Computed properties of RhCuCd4 (I422)

RhCuCd4 was derived from RhAuPb4 (I422; itself made from RhPb2 by substitution) by replacing Pb by Cd, then replacing Au by Cu.

Method
Quantum ESPRESSO relaxed the cell in PBEsol, with GBRV 1.5 ultrasoft PBEsol pseudopotentials, cutoffs of 50 Ry for the orbitals and 400 Ry for the density, and Gaussian smearing of 0.1 eV.

Computing times, on virtual CPUs of a shared server
Method | k-points | One run
PBEsol (Quantum ESPRESSO) | 9×9×9 | 87 s on 8 CPUs
r2SCAN (GPAW) | 9×9×9 | not given
One run is the wall time to compute the 6-atom cell from scratch, at fixed geometry with those k-points, plus any analysis of its bands, orbitals and charges, which differs between methods.

The density of states is a broadened average over interpolated bands, and can be 20% or more from the value at the Fermi level itself. A review of the runs doubts the density of states, as the k-mesh, or the interpolation on it, may be too coarse.

Properties
Property | PBEsol
Formation energy (eV/atom) | −0.071
Volume per atom (Å³) | 18.17
Density of states at E_F (states/eV per atom) | 0.22

It has no band gap in PBEsol, and the states at the Fermi level are mainly Cd p and Rh d. Local-orbital PBE in the program CP2K has no result, as it relaxes the crystal to another structure. The machine-learned potential MACE-MPA-0 has no result, as it relaxes the crystal to another structure.

Structure
The crystal is tetragonal, I422 (No. 97), with a = 6.395 Å, c = 5.332 Å. Its sites are Rh 2a (0, 0, 0); Cu 2b (0, 0, 1/2); Cd 8j (0.329, 0.171, 1/4).